Relaxed structures: TiSn3S6Te2

One point defect at a time was put into TiSn3S6Te2: S vacancy (site 5 of 6); Te interstitial. The perfect cell has 36 atoms. Its lattice was held, and the atoms relaxed.

TiSn3S6Te2 (P3m1), relaxed in rVV10:
{"group": "P3m1", "cell": {"a": 3.754, "c": 24.518}, "sites": [["S", "1a", 0, 0, 0.2603], ["S", "1a", 0, 0, 0.4985], ["S", "1b", "1/3", "2/3", 0.3772], ["S", "1b", "1/3", "2/3", 0.8696], ["S", "1c", "2/3", "1/3", 0.1384], ["S", "1c", "2/3", "1/3", 0.6183], ["Sn", "1b", "1/3", "2/3", 0.1998], ["Sn", "1c", "2/3", "1/3", 0.4377], ["Sn", "1c", "2/3", "1/3", 0.9306], ["Te", "1a", 0, 0, 0.0144], ["Te", "1a", 0, 0, 0.7408], ["Ti", "1b", "1/3", "2/3", 0.6643]]}

A neutral S vacancy (site 5 of 6) in TiSn3S6Te2 (P3m1), 36-atom cell, relaxed in r2SCAN+D3(BJ):
35
Lattice="0 6.3985 0 -5.5413 -3.1992 0 0 0 24.5902" pbc="T T T"
Sn -3.697 -2.102 1.71
Sn -1.849 1.098 1.705
Sn -0.002 4.296 1.708
S -1.849 -1.036 3.166
S -3.696 2.161 3.166
S -0.003 2.162 3.167
Te -3.699 -0.038 6.417
Te -1.85 3.162 6.417
Te -0.004 6.357 6.416
Ti -3.697 2.091 8.25
Ti -0.004 2.091 8.251
Ti -1.853 5.29 8.25
S -1.844 1.022 9.388
S -3.706 4.221 9.388
S -0.004 4.227 9.42
S -3.308 -0.319 12.291
S -2.227 2.88 12.291
Sn -5.538 1.076 13.173
Sn -2.082 1.052 14.014
Sn -3.453 4.251 14.014
S -5.538 -1.033 14.886
S -3.817 2.153 15.33
S -1.717 5.352 15.33
S -5.538 -3.111 18.256
S -3.699 0.07 18.253
S -1.835 3.269 18.253
Sn -5.538 -0.991 19.713
Sn -1.844 -0.993 19.692
Sn -3.69 2.207 19.692
S -3.684 -2.063 21.162
S -5.538 1.148 21.162
S -1.85 1.136 21.162
Te -5.541 -3.165 24.344
Te -3.697 0.032 24.344
Te -1.85 3.235 24.344

A neutral Te interstitial in TiSn3S6Te2 (P3m1), 36-atom cell, relaxed in r2SCAN+D3(BJ) (doubtful: the cells may differ in a second way, such as a distortion that only some of them made, so their differences needn't come from the stated change):
37
Lattice="0 6.3985 0 -5.5413 -3.1992 0 0 0 24.5902" pbc="T T T"
Sn -2.677 -1.545 1.194
Sn -0.873 1.577 1.197
Sn -4.613 1.657 1.196
S -4.579 -0.516 2.736
S -0.9 -0.519 2.74
S -2.738 2.692 2.736
Te -3.713 -2.141 4.61
Te -0.959 -0.549 6.825
Te -4.711 -0.518 6.861
Te -2.809 2.585 6.862
Ti -2.778 -1.599 8.638
Ti -0.923 1.53 8.693
Ti -4.682 1.641 8.693
S -4.632 -2.67 9.813
S -2.821 0.519 9.769
S -0.965 3.702 9.769
S -4.64 -0.54 12.513
S -0.948 -0.542 12.513
S -2.791 2.657 12.513
Sn -4.64 -2.674 13.952
Sn -2.793 0.525 13.954
Sn -0.946 3.724 13.954
S -2.794 -1.609 15.392
S -4.64 1.592 15.391
S -0.945 1.591 15.391
S -4.641 -2.676 18.093
S -2.785 0.527 18.098
S -0.939 3.728 18.098
Sn -4.635 -0.541 19.525
Sn -0.94 -0.539 19.53
Sn -2.789 2.66 19.525
S -2.789 -1.607 20.976
S -4.635 1.594 20.984
S -0.94 1.592 20.984
Te -4.57 -2.637 23.892
Te -2.762 0.524 23.857
Te -0.928 3.746 23.857

A neutral Te interstitial in TiSn3S6Te2 (P3m1), 36-atom cell, relaxed in rVV10 (doubtful: the cells may differ in a second way, such as a distortion that only some of them made, so their differences needn't come from the stated change):
37
Lattice="0 6.5025 0 -5.6314 -3.2513 0 0 0 24.5184" pbc="T T T"
Sn -2.691 -1.554 1.15
Sn -0.866 1.597 1.202
Sn -4.681 1.704 1.193
S -4.646 -0.515 2.776
S -2.774 2.737 2.776
S -0.918 5.969 2.797
Te -3.786 -2.184 4.578
Te -0.988 -0.565 6.807
Te -4.815 -0.513 6.869
Te -2.857 2.596 6.87
Ti -2.836 -1.631 8.662
Ti -0.954 1.534 8.727
Ti -4.785 1.665 8.728
S -4.712 -2.715 9.827
S -2.886 0.519 9.782
S -0.999 3.752 9.782
S -0.964 -0.551 12.457
S -4.715 -0.549 12.457
S -2.837 2.701 12.457
Sn -4.715 -2.717 13.933
Sn -2.838 0.534 13.934
Sn -0.961 3.785 13.934
S -2.839 -1.634 15.406
S -4.714 1.618 15.405
S -0.96 1.618 15.405
S -4.71 -2.716 17.969
S -2.821 0.539 17.977
S -0.947 3.795 17.977
Sn -4.701 -0.547 19.433
Sn -0.946 -0.544 19.439
Sn -2.827 2.709 19.433
S -2.827 -1.629 20.93
S -4.704 1.625 20.938
S -0.947 1.621 20.936
Te -4.655 -2.682 23.705
Te -2.801 0.549 23.655
Te -0.928 3.798 23.655
